Relaxed structures: ScHf2Fe9

One point defect at a time was put into ScHf2Fe9: Fe vacancy (site 1 of 3); Hf-on-Fe antisite (site 2 of 3); Hf vacancy. The perfect cell has 36 atoms. Its lattice was held, and the atoms relaxed.

A neutral Fe vacancy (site 1 of 3) in ScHf2Fe9 (R-3m), 36-atom cell, spin-polarized, relaxed in r2SCAN:
{"group": "C2/m", "cell": {"a": 8.582, "b": 14.864, "c": 8.444, "beta": 109.8}, "sites": [["Fe", "4h", 0, 0.1663, 0.5], ["Fe", "4i", 0.0875, 0.5, 0.2616], ["Fe", "4i", 0.1634, 0.5, 0.9919], ["Fe", "8j", 0.0853, 0.1655, 0.2517], ["Fe", "8j", 0.1621, 0.4169, 0.7371], ["Fe", "8j", 0.1656, 0.251, 0.7482], ["Fe", "8j", 0.1679, 0.1661, 0.0019], ["Fe", "8j", 0.1693, 0.0826, 0.7502], ["Hf", "4i", 0.138, 0, 0.4271], ["Hf", "8j", 0.1443, 0.3311, 0.4263], ["Sc", "2a", 0, 0, 0], ["Sc", "4g", 0, 0.332, 0]]}

A neutral Fe vacancy (site 1 of 3) in ScHf2Fe9 (R-3m), 36-atom cell, spin-polarized, relaxed in PBEsol (doubtful: it relaxed to a cell whose proportions differ from the given one's by over 8%):
{"group": "C2/m", "cell": {"a": 8.308, "b": 14.39, "c": 8.269, "beta": 109.57}, "sites": [["Fe", "4h", 0, 0.1668, 0.5], ["Fe", "4i", 0.0816, 0.5, 0.254], ["Fe", "4i", 0.1652, 0.5, 0.0014], ["Fe", "8j", 0.0863, 0.1662, 0.2502], ["Fe", "8j", 0.1646, 0.4179, 0.7477], ["Fe", "8j", 0.1674, 0.2517, 0.7495], ["Fe", "8j", 0.1674, 0.1657, 0.9996], ["Fe", "8j", 0.1686, 0.0821, 0.7485], ["Hf", "4i", 0.1406, 0, 0.4228], ["Hf", "8j", 0.1413, 0.3331, 0.4233], ["Sc", "2a", 0, 0, 0], ["Sc", "4g", 0, 0.332, 0]]}

A neutral Hf-on-Fe antisite (site 2 of 3) in ScHf2Fe9 (R-3m), 36-atom cell, spin-polarized, relaxed in r2SCAN:
36
Lattice="-2.4774 1.4303 7.9447 0 -8.5818 0 7.4321 -4.2909 0" pbc="T T T"
Fe 2.475 -7.158 0.003
Fe 0.005 -2.856 0.003
Fe 4.952 -2.859 0.006
Hf 2.478 -1.431 0.001
Fe 6.185 -10.725 1.998
Fe 1.242 -6.443 1.997
Fe 3.711 -6.445 1.991
Fe 6.201 -6.436 1.997
Fe 0.005 -4.282 1.991
Fe 4.949 -4.285 1.998
Fe 2.477 -8.531 2.069
Fe 1.194 -2.171 2.069
Fe 3.762 -2.172 2.064
Hf 4.962 -8.577 3.387
Hf 2.477 -4.299 3.387
Hf -0.008 0.005 3.384
Fe 0 -5.705 3.962
Fe 4.941 -5.729 3.962
Fe 2.491 -1.438 3.986
Hf 2.482 -7.147 4.562
Hf -0.001 -2.867 4.562
Hf 4.95 -2.858 4.563
Fe 4.961 -7.165 5.947
Fe 0 -7.122 5.882
Fe -1.253 -5.004 5.946
Fe 1.253 -5.005 5.947
Fe 3.708 -4.995 5.946
Fe -1.265 -0.73 5.882
Fe 1.261 -0.728 5.888
Fe 3.726 -9.284 5.954
Fe 2.471 -2.875 5.954
Sc 2.605 -7.079 7.937
Fe -2.475 -4.292 7.938
Fe 2.479 -4.292 7.938
Sc 0.001 -3.007 7.937
Sc 4.829 -2.788 7.939

A neutral Hf-on-Fe antisite (site 2 of 3) in ScHf2Fe9 (R-3m), 36-atom cell, spin-polarized, relaxed in PBEsol (doubtful: it relaxed to a cell whose proportions differ from the given one's by over 8%):
36
Lattice="-2.3984 1.3847 7.7913 0 -8.3083 0 7.1952 -4.1541 0" pbc="T T T"
Fe 0.009 -5.535 0
Fe 4.798 -5.548 0
Fe 4.806 -2.775 0.001
Hf 2.39 -1.38 0.038
Fe 5.982 -10.38 1.939
Fe 1.205 -6.244 1.941
Fe 3.591 -6.246 1.938
Fe 6.01 -6.23 1.941
Fe 0.01 -4.141 1.938
Fe 4.785 -4.145 1.939
Fe 2.401 -8.24 2.071
Fe 1.141 -2.113 2.071
Fe 3.654 -2.11 2.066
Hf 4.813 -8.299 3.302
Hf 2.399 -4.173 3.302
Hf -0.015 0.009 3.283
Fe 0 -5.525 3.871
Fe 4.785 -5.546 3.871
Fe 2.412 -1.393 3.93
Hf 2.407 -6.921 4.489
Hf 0.002 -2.778 4.489
Hf 4.79 -2.765 4.49
Fe 0.003 -6.899 5.747
Fe -1.219 -0.707 5.747
Fe 3.611 -8.98 5.849
Fe 4.807 -6.939 5.836
Fe -1.218 -4.847 5.836
Fe 1.218 -4.847 5.836
Fe 3.589 -4.83 5.836
Fe 2.388 -2.791 5.849
Fe 1.213 -0.7 5.764
Sc 2.514 -6.861 7.789
Fe 4.781 -5.55 7.785
Fe 0.002 -5.519 7.785
Sc 0.004 -2.9 7.789
Sc 4.676 -2.699 7.785

A neutral Hf vacancy in ScHf2Fe9 (R-3m), 36-atom cell, spin-polarized, relaxed in r2SCAN:
35
Lattice="-2.4774 1.4303 7.9447 0 -8.5818 0 7.4321 -4.2909 0" pbc="T T T"
Fe 2.456 -7.145 0.014
Fe 7.415 -7.136 0.014
Fe -0.002 -5.719 0.006
Fe 4.951 -5.721 0.006
Fe 4.988 -2.88 0.016
Fe 2.484 -1.434 0.015
Fe 6.195 -10.701 2.003
Fe 2.502 -8.591 1.997
Fe 3.685 -6.452 2.001
Fe 6.168 -6.455 1.997
Fe 1.242 -6.405 1.997
Fe -0.002 -4.256 2.001
Fe 4.933 -4.305 2.003
Fe 1.258 -2.162 1.997
Fe 3.751 -2.165 1.999
Hf 4.954 -8.582 3.404
Hf 2.477 -4.29 3.404
Fe 4.903 -5.753 3.989
Fe 0.002 -5.661 3.989
Fe 2.529 -1.46 3.983
Hf 2.353 -7.223 4.499
Hf 5.081 -2.933 4.497
Hf 0 -2.717 4.499
Fe 3.75 -9.319 5.941
Fe 4.914 -7.168 5.946
Fe -1.237 -4.961 5.943
Fe 1.233 -4.963 5.946
Fe 3.678 -5.03 5.943
Fe 2.514 -2.878 5.941
Fe 0.004 -7.142 6.004
Fe -1.245 -0.723 6.004
Fe 1.251 -0.722 6.002
Sc 4.955 -2.861 7.843
Sc 2.476 -7.154 7.939
Sc 0.001 -2.858 7.939

A neutral Hf vacancy in ScHf2Fe9 (R-3m), 36-atom cell, spin-polarized, relaxed in PBEsol (doubtful: it relaxed to a cell whose proportions differ from the given one's by over 8%):
35
Lattice="-2.3984 1.3847 7.7913 0 -8.3083 0 7.1952 -4.1541 0" pbc="T T T"
Fe 2.393 -6.912 0.002
Fe 7.183 -6.925 0.002
Fe 4.815 -2.78 0.002
Fe 2.392 -1.381 0.024
Sc 0.004 -0.003 0.059
Fe 3.57 -6.246 1.946
Fe -0.001 -4.123 1.946
Fe 6.003 -10.397 1.969
Fe 2.387 -8.301 1.972
Fe 1.194 -6.238 1.966
Fe 6 -6.224 1.966
Fe 4.81 -4.155 1.969
Fe 1.187 -2.071 1.972
Fe 3.631 -2.097 1.951
Hf 4.797 -8.309 3.321
Hf 2.399 -4.154 3.321
Fe 4.759 -5.561 3.898
Fe 0.001 -5.495 3.898
Fe 2.437 -1.407 3.894
Hf 2.239 -7.015 4.412
Hf 4.956 -2.861 4.418
Hf -0.001 -2.585 4.412
Fe 3.632 -9.023 5.822
Fe 4.759 -6.945 5.823
Fe 3.563 -4.867 5.824
Fe -1.199 -4.806 5.824
Fe 1.199 -4.803 5.823
Fe 2.435 -2.788 5.822
Fe 0 -6.929 5.887
Fe -1.194 -0.69 5.887
Fe 1.193 -0.689 5.885
Fe 4.796 -8.316 7.787
Sc 2.393 -6.927 7.778
Fe 2.405 -4.15 7.787
Sc 0 -2.763 7.778
